SrCaOsH6 (F-43m)

SrCaOsH6 was built from Sr2OsH6 (Fm-3m) by replacing 50% of the Sr by Ca in an ordered pattern.

The geometry is from PBEsol (Quantum ESPRESSO, 40 Ry cutoff) under symmetry constraints. Single-point runs followed with G0W0@PBE (VASP). Values from r2SCAN+SOC (VASP) follow a separate relaxation.

Computing times, on virtual CPUs of a shared server
Method | k-points | One run
PBEsol (Quantum ESPRESSO) | 6×6×6 | 99 s on 1 CPU
r2SCAN+SOC (VASP) | 6×6×6 | not given
HSE06 (VASP) | 3×3×3 | not given
G0W0@PBE (VASP) | 3×3×3 | not given
One run is the wall time to compute the 9-atom cell from scratch, at fixed geometry with those k-points, plus any analysis of its bands, orbitals and charges, which differs between methods.

The G0W0@PBE k-mesh misses a band edge, which was reached by a step of 0.58 eV along the PBEsol bands.

data_SrCaOsH6
_symmetry_space_group_name_H-M 'F-43m'
_symmetry_Int_Tables_number 216
_cell_length_a 7.361
_cell_length_b 7.361
_cell_length_c 7.361
_cell_angle_alpha 90
_cell_angle_beta 90
_cell_angle_gamma 90
loop_
_atom_site_label
_atom_site_fract_x
_atom_site_fract_y
_atom_site_fract_z
H1 0 0 0.2339
Ca1 0.25 0.25 0.25
Sr1 0.25 0.25 0.75
Os1 0 0 0

Band gap (eV): PBEsol gives 2.51, G0W0@PBE gives 4.06, r2SCAN+SOC gives 2.71
Formation energy (eV/atom): PBEsol gives −0.646
Volume per atom (Å³): PBEsol gives 11.08, r2SCAN+SOC gives 11.42
Mean static permittivity: PBEsol gives 11.3
Bulk modulus (GPa): PBEsol gives 58
Harmonic-mean electron mass (m_e): PBEsol gives 0.704, r2SCAN+SOC gives 0.750

In PBEsol the gap is nearly direct; the valence edge is mainly Os d.

At 0 K, PBEsol finds no imaginary vibration at the zone centre. Its PBEsol energy of mixing from Sr2OsH6 and Ca2OsH6 in the Fm-3m structure is +11 meV/atom.